Relaxed structures: TaNb3As2P2

Biaxial strain was applied to TaNb3As2P2 in the (001) plane. Positive strain is tensile. Indices refer to the conventional cell of the ordered crystal (Cm). The atoms and the rest of the lattice relaxed, so that the only stress is the imposed one.

TaNb3As2P2 (Cm), relaxed in WC (GPAW):
{"group": "Cm", "cell": {"a": 11.955, "b": 3.372, "c": 6.785, "beta": 106.4}, "sites": [["As", "2a", 0.1674, 0.5, 0.5846], ["As", "2a", 0.4185, 0.5, 0.4586], ["Nb", "2a", 0.0004, 0.5, 0.2392], ["Nb", "2a", 0.2473, 0, 0.3652], ["Nb", "2a", 0.2515, 0, 0.8832], ["P", "2a", 0.1677, 0.5, 0.0825], ["P", "2a", 0.417, 0.5, 0.9598], ["Ta", "2a", 0.4996, 0, 0.7618]]}

TaNb3As2P2 (Cm), relaxed in N12 (VASP):
{"group": "Cm", "cell": {"a": 11.778, "b": 3.344, "c": 6.732, "beta": 106.53}, "sites": [["As", "2a", 0.1675, 0.5, 0.5848], ["As", "2a", 0.4189, 0.5, 0.4592], ["Nb", "2a", 0.0003, 0.5, 0.2397], ["Nb", "2a", 0.2471, 0, 0.3653], ["Nb", "2a", 0.2513, 0, 0.883], ["P", "2a", 0.1678, 0.5, 0.0825], ["P", "2a", 0.4173, 0.5, 0.9594], ["Ta", "2a", 0.4993, 0, 0.7609]]}

TaNb3As2P2 (Cm), relaxed in HSE03+SOC (our DFT code):
{"group": "Cm", "cell": {"a": 11.977, "b": 3.377, "c": 6.784, "beta": 106.33}, "sites": [["As", "2a", 0.1673, 0.5, 0.5846], ["As", "2a", 0.4182, 0.5, 0.4585], ["Nb", "2a", 0.0003, 0.5, 0.2394], ["Nb", "2a", 0.2475, 0, 0.3654], ["Nb", "2a", 0.2519, 0, 0.883], ["P", "2a", 0.1676, 0.5, 0.0824], ["P", "2a", 0.4171, 0.5, 0.9599], ["Ta", "2a", 0.4995, 0, 0.7614]]}

TaNb3As2P2 (Cm), -1.2% biaxial strain in the (001) plane, relaxed in r2SCAN (our DFT code):
{"group": "Cm", "cell": {"a": 11.936, "b": 3.347, "c": 6.868, "beta": 106.0}, "sites": [["As", "2a", 0.1669, 0.5, 0.5842], ["As", "2a", 0.4188, 0.5, 0.4614], ["Nb", "2a", 0.0006, 0.5, 0.24], ["Nb", "2a", 0.247, 0, 0.3631], ["Nb", "2a", 0.2513, 0, 0.8811], ["P", "2a", 0.1671, 0.5, 0.0816], ["P", "2a", 0.4175, 0.5, 0.9607], ["Ta", "2a", 0.0001, 0.5, 0.7627]]}

TaNb3As2P2 (Cm), -1.2% biaxial strain in the (001) plane, relaxed in PBEsol (our DFT code):
{"group": "Cm", "cell": {"a": 11.776, "b": 3.328, "c": 6.843, "beta": 106.17}, "sites": [["As", "2a", 0.1674, 0.5, 0.584], ["As", "2a", 0.4196, 0.5, 0.4614], ["Nb", "2a", 0.0004, 0.5, 0.2398], ["Nb", "2a", 0.2467, 0, 0.3626], ["Nb", "2a", 0.2507, 0, 0.881], ["P", "2a", 0.1675, 0.5, 0.082], ["P", "2a", 0.4175, 0.5, 0.9615], ["Ta", "2a", 0.4997, 0, 0.7625]]}

TaNb3As2P2 (Cm), -1.2% biaxial strain in the (001) plane, relaxed in HSE03+SOC (our DFT code):
{"group": "Cm", "cell": {"a": 11.834, "b": 3.337, "c": 6.85, "beta": 106.13}, "sites": [["As", "2a", 0.1673, 0.5, 0.5841], ["As", "2a", 0.419, 0.5, 0.4606], ["Nb", "2a", 0.0005, 0.5, 0.24], ["Nb", "2a", 0.2469, 0, 0.363], ["Nb", "2a", 0.2512, 0, 0.8812], ["P", "2a", 0.1675, 0.5, 0.082], ["P", "2a", 0.4174, 0.5, 0.9616], ["Ta", "2a", 0.4997, 0, 0.7623]]}

TaNb3As2P2 (Cm), -2.4% biaxial strain in the (001) plane, relaxed in r2SCAN (our DFT code):
{"group": "Cm", "cell": {"a": 11.791, "b": 3.306, "c": 6.936, "beta": 105.8}, "sites": [["As", "2a", 0.1669, 0.5, 0.5835], ["As", "2a", 0.4196, 0.5, 0.4634], ["Nb", "2a", 0.0006, 0.5, 0.2404], ["Nb", "2a", 0.2464, 0, 0.361], ["Nb", "2a", 0.2507, 0, 0.8796], ["P", "2a", 0.167, 0.5, 0.0811], ["P", "2a", 0.4179, 0.5, 0.9623], ["Ta", "2a", 0.0003, 0.5, 0.7635]]}

TaNb3As2P2 (Cm), -2.4% biaxial strain in the (001) plane, relaxed in PBEsol (our DFT code):
{"group": "Cm", "cell": {"a": 11.633, "b": 3.287, "c": 6.916, "beta": 106.05}, "sites": [["As", "2a", 0.1674, 0.5, 0.5833], ["As", "2a", 0.4205, 0.5, 0.4633], ["Nb", "2a", 0.0003, 0.5, 0.24], ["Nb", "2a", 0.2461, 0, 0.3607], ["Nb", "2a", 0.25, 0, 0.8797], ["P", "2a", 0.1674, 0.5, 0.0815], ["P", "2a", 0.418, 0.5, 0.963], ["Ta", "2a", 0.4998, 0, 0.7632]]}

TaNb3As2P2 (Cm), -2.4% biaxial strain in the (001) plane, relaxed in HSE03+SOC (our DFT code):
{"group": "Cm", "cell": {"a": 11.69, "b": 3.296, "c": 6.91, "beta": 105.92}, "sites": [["As", "2a", 0.1673, 0.5, 0.5833], ["As", "2a", 0.4198, 0.5, 0.4625], ["Nb", "2a", 0.0006, 0.5, 0.2405], ["Nb", "2a", 0.2462, 0, 0.3608], ["Nb", "2a", 0.2505, 0, 0.8798], ["P", "2a", 0.1673, 0.5, 0.0814], ["P", "2a", 0.4177, 0.5, 0.9632], ["Ta", "2a", 0.5, 0, 0.7632]]}

TaNb3As2P2 (Cm), -3.6% biaxial strain in the (001) plane, relaxed in r2SCAN (our DFT code):
{"group": "Cm", "cell": {"a": 11.646, "b": 3.265, "c": 7.002, "beta": 105.6}, "sites": [["As", "2a", 0.167, 0.5, 0.5827], ["As", "2a", 0.4205, 0.5, 0.4654], ["Nb", "2a", 0.0005, 0.5, 0.2408], ["Nb", "2a", 0.2458, 0, 0.3589], ["Nb", "2a", 0.25, 0, 0.8782], ["P", "2a", 0.1669, 0.5, 0.0806], ["P", "2a", 0.4183, 0.5, 0.9639], ["Ta", "2a", 0.0005, 0.5, 0.7643]]}

TaNb3As2P2 (Cm), -3.6% biaxial strain in the (001) plane, relaxed in PBEsol (our DFT code):
{"group": "Cm", "cell": {"a": 11.49, "b": 3.247, "c": 6.984, "beta": 105.84}, "sites": [["As", "2a", 0.1675, 0.5, 0.5825], ["As", "2a", 0.4215, 0.5, 0.4656], ["Nb", "2a", 0.0001, 0.5, 0.2404], ["Nb", "2a", 0.2454, 0, 0.3585], ["Nb", "2a", 0.2493, 0, 0.8782], ["P", "2a", 0.1672, 0.5, 0.0807], ["P", "2a", 0.4185, 0.5, 0.9649], ["Ta", "2a", 0.4998, 0, 0.764]]}

TaNb3As2P2 (Cm), -3.6% biaxial strain in the (001) plane, relaxed in WC (GPAW):
{"group": "Cm", "cell": {"a": 11.525, "b": 3.25, "c": 6.994, "beta": 105.81}, "sites": [["As", "2a", 0.1676, 0.5, 0.5824], ["As", "2a", 0.4212, 0.5, 0.465], ["Nb", "2a", 0.0003, 0.5, 0.2404], ["Nb", "2a", 0.2454, 0, 0.3583], ["Nb", "2a", 0.2495, 0, 0.8784], ["P", "2a", 0.1673, 0.5, 0.0808], ["P", "2a", 0.4183, 0.5, 0.9651], ["Ta", "2a", 0.4999, 0, 0.7642]]}

TaNb3As2P2 (Cm), -3.6% biaxial strain in the (001) plane, relaxed in N12 (VASP):
{"group": "Cm", "cell": {"a": 11.355, "b": 3.223, "c": 6.937, "beta": 105.94}, "sites": [["As", "2a", 0.1677, 0.5, 0.5824], ["As", "2a", 0.4219, 0.5, 0.466], ["Nb", "2a", 0.2456, 0, 0.3586], ["Nb", "2a", 0.2492, 0, 0.8781], ["Nb", "2a", 0.4997, 0, 0.2407], ["P", "2a", 0.1673, 0.5, 0.0806], ["P", "2a", 0.4189, 0.5, 0.9652], ["Ta", "2a", 0.4993, 0, 0.7632]]}

TaNb3As2P2 (Cm), -3.6% biaxial strain in the (001) plane, relaxed in HSE03+SOC (our DFT code):
{"group": "Cm", "cell": {"a": 11.546, "b": 3.256, "c": 6.979, "beta": 105.72}, "sites": [["As", "2a", 0.1673, 0.5, 0.5825], ["As", "2a", 0.4207, 0.5, 0.4646], ["Nb", "2a", 0.0005, 0.5, 0.2409], ["Nb", "2a", 0.2456, 0, 0.3588], ["Nb", "2a", 0.2498, 0, 0.8784], ["P", "2a", 0.1672, 0.5, 0.0808], ["P", "2a", 0.4182, 0.5, 0.9649], ["Ta", "2a", 0.0001, 0.5, 0.7639]]}

TaNb3As2P2 (Cm), -3.6% biaxial strain in the (001) plane, other dimensions held, relaxed in r2SCAN (our DFT code):
{"group": "Cm", "cell": {"a": 11.646, "b": 3.265, "c": 6.786, "beta": 105.7}, "sites": [["As", "2a", 0.1671, 0.5, 0.5833], ["As", "2a", 0.4196, 0.5, 0.4634], ["Nb", "2a", 0.0006, 0.5, 0.2409], ["Nb", "2a", 0.2467, 0, 0.3612], ["Nb", "2a", 0.2507, 0, 0.8793], ["P", "2a", 0.1671, 0.5, 0.0812], ["P", "2a", 0.4176, 0.5, 0.9627], ["Ta", "2a", 0.0001, 0.5, 0.7628]]}

TaNb3As2P2 (Cm), -3.6% biaxial strain in the (001) plane, other dimensions held, relaxed in PBEsol (our DFT code):
{"group": "Cm", "cell": {"a": 11.49, "b": 3.247, "c": 6.759, "beta": 105.86}, "sites": [["As", "2a", 0.1677, 0.5, 0.5832], ["As", "2a", 0.4203, 0.5, 0.4635], ["Nb", "2a", 0.0002, 0.5, 0.2407], ["Nb", "2a", 0.2465, 0, 0.3607], ["Nb", "2a", 0.2501, 0, 0.8792], ["P", "2a", 0.1675, 0.5, 0.0814], ["P", "2a", 0.4177, 0.5, 0.9635], ["Ta", "2a", 0.4995, 0, 0.7625]]}

TaNb3As2P2 (Cm), -3.6% biaxial strain in the (001) plane, other dimensions held, relaxed in HSE03+SOC (our DFT code):
{"group": "Cm", "cell": {"a": 11.547, "b": 3.256, "c": 6.764, "beta": 105.77}, "sites": [["As", "2a", 0.1675, 0.5, 0.5831], ["As", "2a", 0.4198, 0.5, 0.4627], ["Nb", "2a", 0.0005, 0.5, 0.2411], ["Nb", "2a", 0.2466, 0, 0.361], ["Nb", "2a", 0.2505, 0, 0.8793], ["P", "2a", 0.1674, 0.5, 0.0814], ["P", "2a", 0.4175, 0.5, 0.9636], ["Ta", "2a", 0.4997, 0, 0.7625]]}
